Relaxed structures: Sc13Cu12BO26

A second B atom was put on Cu sites at different distances from the first, in B-doped ScCuO2. All runs used one cell of 52 atoms, in which the atoms and the lattice relaxed.

Sc13Cu12BO26 (R-3), relaxed in r2SCAN:
{"group": "R-3", "cell": {"a": 11.687, "c": 16.825}, "sites": [["B", "3a", 0, 0, 0], ["Cu", "18f", 0.0179, 0.5871, 0.6665], ["Cu", "18f", 0.0481, 0.1693, 0.3304], ["O", "6c", 0, 0, 0.0767], ["O", "18f", 0.0225, 0.59, 0.7738], ["O", "18f", 0.0236, 0.5896, 0.559], ["O", "18f", 0.0491, 0.1719, 0.2209], ["O", "18f", 0.0499, 0.1787, 0.439], ["Sc", "3b", 0, 0, 0.5], ["Sc", "18f", 0.0272, 0.5875, 0.1664], ["Sc", "18f", 0.0522, 0.187, 0.8336]]}

Sc13Cu12BO26 (R-3), relaxed in PBEsol:
{"group": "R-3", "cell": {"a": 11.626, "c": 16.743}, "sites": [["B", "3a", 0, 0, 0], ["Cu", "18f", 0.0159, 0.586, 0.6665], ["Cu", "18f", 0.0473, 0.1665, 0.3306], ["O", "6c", 0, 0, 0.0775], ["O", "18f", 0.023, 0.5902, 0.7738], ["O", "18f", 0.0243, 0.5899, 0.559], ["O", "18f", 0.0491, 0.1721, 0.2213], ["O", "18f", 0.0495, 0.1789, 0.4391], ["Sc", "3b", 0, 0, 0.5], ["Sc", "18f", 0.0272, 0.5874, 0.166], ["Sc", "18f", 0.0522, 0.1871, 0.833]]}

Sc13Cu12BO26 (R-3), relaxed in r2SCAN+rVV10:
{"group": "R-3", "cell": {"a": 11.641, "c": 16.796}, "sites": [["B", "3a", 0, 0, 0], ["Cu", "18f", 0.019, 0.4316, 0.6662], ["Cu", "18f", 0.0479, 0.8786, 0.3302], ["O", "6c", 0, 0, 0.0772], ["O", "18f", 0.0221, 0.4328, 0.7735], ["O", "18f", 0.0229, 0.4331, 0.5587], ["O", "18f", 0.0491, 0.8774, 0.2209], ["O", "18f", 0.0495, 0.871, 0.4388], ["Sc", "3b", 0, 0, 0.5], ["Sc", "18f", 0.0272, 0.4396, 0.1659], ["Sc", "18f", 0.0521, 0.8656, 0.8348]]}

Sc13Cu11B2O26 (P1), close pair, relaxed in r2SCAN:
52
Lattice="1.6007 -6.5408 -5.4489 -6.5895 1.8483 -5.4768 4.9143 4.68 -5.4287" pbc="T T T"
O -0.008 -0.042 -15.068
Sc -0.033 1.934 -13.734
Sc 1.689 -0.99 -13.486
Sc -1.787 -1 -13.224
O 1.595 0.996 -12.824
O 0.062 -1.81 -12.672
O -1.446 0.953 -12.746
Cu -2.213 0.39 -10.969
Cu 1.742 1.059 -10.984
Cu 0.232 3.727 -10.988
Cu -0.834 -1.673 -10.874
B -2.964 -1.527 -10.927
B -1.702 6.457 -10.879
Cu 3.26 -1.946 -10.718
O -3.486 -1.982 -9.664
O -1.667 -4.778 -9.21
O 0.12 -1.932 -9.232
O 1.707 0.932 -9.164
O -1.497 1.112 -9.247
O 0.091 3.779 -9.176
O 4.808 0.929 -9.127
O -3.387 3.809 -8.989
O 3.242 -1.983 -8.894
Sc -1.681 -2.759 -8.467
Sc -3.296 0.112 -8.549
Sc -0.031 0.017 -8.299
Sc -1.581 2.83 -8.202
Sc 1.659 2.756 -8.172
Sc 1.498 -2.761 -8.02
Sc 3.255 -0.084 -7.915
O -4.862 -0.957 -7.373
O -1.786 -0.958 -7.443
O -0.224 -3.73 -7.261
O -3.234 1.809 -7.31
O 1.408 -0.888 -7.17
O 0.022 1.89 -7.165
O 3.279 1.903 -7.122
O 1.681 4.669 -7.093
O 3.056 -3.883 -6.693
Cu -1.793 -0.954 -5.582
Cu -0.362 -3.705 -5.474
Cu -3.142 1.651 -5.54
Cu 2.111 -0.803 -5.393
Cu 0.09 1.828 -5.349
Cu 3.1 1.786 -5.321
O -1.612 -0.915 -3.723
O 1.424 -0.783 -3.575
O 0.033 1.826 -3.513
Sc -0.03 -1.965 -2.785
Sc -1.711 0.961 -2.782
Sc 1.692 0.965 -2.599
O -0.061 -0.066 -1.25

Sc13Cu11B2O26 (P1), close pair, relaxed in PBEsol:
52
Lattice="1.5922 -6.5036 -5.4128 -6.553 1.8421 -5.4453 4.8926 4.664 -5.4041" pbc="T T T"
O -0.026 -0.039 -14.961
Sc -0.023 1.942 -13.652
Sc 1.686 -0.971 -13.389
Sc -1.77 -0.977 -13.15
O 1.598 1.012 -12.75
O -1.437 0.972 -12.659
O 0.064 -1.791 -12.58
B -2.949 -1.5 -10.861
Cu -2.205 0.41 -10.912
Cu 1.761 1.097 -10.925
Cu 0.271 3.727 -10.923
Cu -0.835 -1.664 -10.807
Cu 3.27 -1.932 -10.658
O -3.477 -1.96 -9.602
O 0.135 -1.918 -9.186
O -1.493 1.122 -9.206
O -1.668 -4.755 -9.149
O 1.707 0.932 -9.117
O 4.785 0.929 -9.078
O 0.091 3.775 -9.12
O -3.36 3.797 -8.939
O 3.235 -1.963 -8.846
Sc -3.274 0.113 -8.505
Sc -1.669 -2.739 -8.431
Sc -0.03 0.022 -8.269
Sc -1.57 2.824 -8.148
Sc 1.654 2.75 -8.137
Sc 1.498 -2.743 -7.973
Sc 3.245 -0.072 -7.873
O -1.77 -0.945 -7.405
O -4.831 -0.939 -7.323
O -3.211 1.803 -7.268
O -0.219 -3.704 -7.223
O 1.409 -0.871 -7.134
O 0.028 1.88 -7.132
O 3.268 1.905 -7.084
O 1.687 4.651 -7.056
O 3.04 -3.852 -6.662
Cu -1.796 -0.956 -5.554
Cu -3.112 1.628 -5.506
Cu -0.381 -3.677 -5.442
Cu 2.059 -0.781 -5.363
B 4.832 4.575 -5.37
Cu 0.114 1.806 -5.325
Cu 3.062 1.78 -5.294
O -1.602 -0.914 -3.708
O 1.425 -0.779 -3.558
O 0.04 1.818 -3.5
Sc -0.029 -1.953 -2.768
Sc -1.697 0.957 -2.776
Sc 1.69 0.966 -2.581
O -0.067 -0.07 -1.25

Sc13Cu11B2O26 (P1), close pair, relaxed in r2SCAN+rVV10:
52
Lattice="1.592 -6.5128 -5.4367 -6.5617 1.8402 -5.4667 4.8959 4.6646 -5.4196" pbc="T T T"
O -0.02 -0.048 -15.028
Sc -0.031 1.93 -13.709
Sc 1.682 -0.977 -13.456
Sc -1.775 -0.989 -13.197
O 1.594 1.002 -12.799
O -1.437 0.96 -12.708
O 0.067 -1.8 -12.636
Cu -2.211 0.397 -10.951
Cu 1.741 1.065 -10.965
Cu 0.236 3.716 -10.968
Cu -0.833 -1.676 -10.854
B -2.955 -1.519 -10.904
B -1.704 6.424 -10.853
Cu 3.248 -1.938 -10.695
O -3.482 -1.974 -9.645
O -1.662 -4.762 -9.192
O 0.134 -1.925 -9.223
O -1.489 1.117 -9.244
O 0.091 3.77 -9.16
O 1.709 0.929 -9.15
O 4.784 0.925 -9.11
O -3.371 3.797 -8.969
O 3.234 -1.969 -8.875
Sc -1.672 -2.747 -8.467
Sc -3.283 0.107 -8.54
Sc -0.03 0.018 -8.296
Sc 1.652 2.75 -8.159
Sc -1.574 2.822 -8.187
Sc 1.496 -2.752 -7.997
Sc 3.242 -0.077 -7.898
O -1.776 -0.951 -7.436
O -4.839 -0.948 -7.359
O -3.216 1.797 -7.297
O -0.226 -3.711 -7.247
O 1.399 -0.877 -7.154
O 0.023 1.88 -7.154
O 3.267 1.903 -7.104
O 1.68 4.65 -7.077
O 3.032 -3.867 -6.679
Cu -1.78 -0.95 -5.578
Cu -0.367 -3.684 -5.463
Cu -3.12 1.643 -5.53
Cu 2.076 -0.793 -5.382
Cu 0.091 1.817 -5.341
Cu 3.087 1.79 -5.307
O -1.605 -0.912 -3.722
O 1.417 -0.776 -3.571
O 0.037 1.819 -3.508
Sc -0.03 -1.955 -2.777
Sc -1.698 0.955 -2.773
Sc 1.685 0.962 -2.581
O -0.064 -0.068 -1.244

Sc13Cu11B2O26 (P1), far pair, relaxed in r2SCAN:
52
Lattice="1.6322 -6.5297 -5.4501 -6.5023 1.8615 -5.4395 4.9725 4.7419 -5.515" pbc="T T T"
B 0.111 0.061 -16.306
O 0.083 0.035 -15.035
Sc -1.681 -0.955 -13.486
Sc 1.76 -0.956 -13.274
Sc 0.101 2.015 -13.248
O -0.041 -1.856 -12.707
O -1.605 0.939 -12.741
O 1.875 1.071 -12.349
Cu 3.042 -1.938 -10.959
B 1.357 0.757 -10.982
Cu 0.601 -1.154 -10.865
Cu -0.675 1.131 -10.856
Cu 0.001 3.669 -10.866
Cu -3.407 -1.906 -10.815
O 2.101 1.165 -9.781
O -1.786 0.975 -9.264
O -0.128 -1.99 -9.24
O 3.327 -1.94 -9.172
O -3.283 3.753 -9.199
O 5.105 0.977 -9.142
O 0.06 3.883 -9.081
O -1.739 -4.681 -9.029
O -3.338 -1.941 -9.01
Sc -0.06 -0.009 -8.451
Sc 3.363 -0.006 -8.375
Sc 1.738 2.822 -8.445
Sc 1.584 -2.749 -8.329
Sc -3.253 0.053 -8.237
Sc -1.569 2.833 -8.24
Sc -1.634 -2.766 -8.115
O 1.625 -0.812 -7.419
O 0.145 1.822 -7.417
O 3.275 1.861 -7.371
O -1.578 -0.829 -7.274
O 1.844 4.613 -7.278
O 0.064 -3.713 -7.205
O 3.2 -3.736 -7.18
O -3.241 1.91 -7.193
O -4.897 -0.78 -7.132
Cu 1.471 -0.795 -5.574
Cu 0.138 1.726 -5.573
Cu 3.143 1.832 -5.566
Cu -1.405 -0.734 -5.481
Cu 0.213 -3.624 -5.419
Cu -3.274 1.829 -5.39
O 1.528 -0.873 -3.721
O -1.501 -0.85 -3.675
O -0.005 1.787 -3.729
Sc -0.014 -1.96 -2.772
Sc -1.719 1.003 -2.766
Sc 1.703 0.989 -2.797
O -0.009 -0.007 -1.186

Sc13Cu11B2O26 (P1), far pair, relaxed in PBEsol:
52
Lattice="1.632 -6.4901 -5.411 -6.4713 1.855 -5.3971 4.9616 4.7216 -5.4887" pbc="T T T"
B 0.159 0.099 -16.178
O 0.126 0.072 -14.898
Sc -1.661 -0.938 -13.361
Sc 1.771 -0.941 -13.189
Sc 0.119 2.006 -13.18
O -0.019 -1.84 -12.607
O -1.584 0.958 -12.632
O 1.885 1.072 -12.274
Cu 3.004 -1.931 -10.887
B 1.379 0.756 -10.909
Cu 0.611 -1.141 -10.784
Cu -0.652 1.123 -10.783
Cu 0.029 3.646 -10.8
Cu -3.416 -1.897 -10.744
O 2.13 1.167 -9.721
O -0.138 -1.974 -9.192
O -1.775 0.979 -9.213
O 3.352 -1.923 -9.11
O 5.097 0.973 -9.09
O -3.256 3.752 -9.131
O -1.726 -4.656 -8.963
O 0.064 3.875 -9.025
O -3.32 -1.928 -8.949
Sc -0.055 -0.005 -8.394
Sc 1.74 2.813 -8.403
Sc 1.588 -2.722 -8.312
Sc 3.359 0.002 -8.321
Sc -3.233 0.058 -8.188
Sc -1.553 2.824 -8.188
Sc -1.618 -2.747 -8.056
O 1.627 -0.806 -7.38
O 0.156 1.822 -7.375
O 3.268 1.86 -7.325
O 0.083 -3.675 -7.163
O -1.567 -0.816 -7.227
O 1.848 4.592 -7.233
O 3.185 -3.71 -7.138
O -4.865 -0.781 -7.081
O -3.22 1.905 -7.148
Cu 1.443 -0.799 -5.545
Cu 0.159 1.716 -5.542
Cu 3.106 1.835 -5.531
Cu 0.247 -3.56 -5.384
Cu -1.371 -0.712 -5.443
Cu -3.257 1.803 -5.355
O 1.521 -0.873 -3.701
O -0.007 1.775 -3.712
O -1.492 -0.844 -3.646
Sc 1.7 0.987 -2.794
Sc -0.014 -1.951 -2.748
Sc -1.71 1 -2.738
O -0.005 -0.005 -1.173

Sc13Cu11B2O26 (P1), far pair, relaxed in r2SCAN+rVV10:
52
Lattice="1.6302 -6.5024 -5.4366 -6.4686 1.8554 -5.4204 4.9588 4.7272 -5.5098" pbc="T T T"
B 0.13 0.067 -16.256
O 0.1 0.043 -14.982
Sc -1.655 -0.946 -13.443
Sc 1.764 -0.94 -13.242
Sc 0.117 2.012 -13.216
O -0.026 -1.855 -12.66
O -1.588 0.941 -12.694
O 1.89 1.076 -12.32
B 1.365 0.762 -10.956
Cu 3.071 -1.947 -10.936
Cu -3.387 -1.895 -10.786
Cu 0.611 -1.149 -10.842
Cu -0.661 1.146 -10.832
Cu 0.014 3.663 -10.842
O 2.12 1.16 -9.76
O -1.778 0.972 -9.256
O -0.122 -1.99 -9.233
O 3.325 -1.929 -9.154
O -3.26 3.746 -9.173
O 5.095 0.975 -9.121
O 0.062 3.89 -9.061
O -1.729 -4.663 -9.004
O -3.321 -1.937 -8.985
Sc -0.045 -0.005 -8.45
Sc 3.356 0.001 -8.356
Sc 1.735 2.816 -8.445
Sc 1.586 -2.738 -8.315
Sc -3.232 0.053 -8.22
Sc -1.553 2.821 -8.226
Sc -1.618 -2.753 -8.092
O 1.625 -0.807 -7.406
O 0.157 1.819 -7.41
O 3.265 1.864 -7.356
O -1.556 -0.819 -7.263
O 1.845 4.596 -7.264
O 0.076 -3.693 -7.184
O 3.19 -3.717 -7.164
O -3.214 1.904 -7.174
O -4.863 -0.769 -7.108
Cu 1.465 -0.791 -5.566
Cu 0.146 1.72 -5.568
Cu 3.128 1.837 -5.556
Cu -1.391 -0.723 -5.473
Cu 0.219 -3.604 -5.4
Cu -3.252 1.819 -5.375
O 1.519 -0.869 -3.717
O -1.494 -0.844 -3.671
O -0.004 1.78 -3.726
Sc -0.015 -1.948 -2.756
Sc -1.706 0.999 -2.754
Sc 1.697 0.984 -2.789
O -0.011 -0.008 -1.176
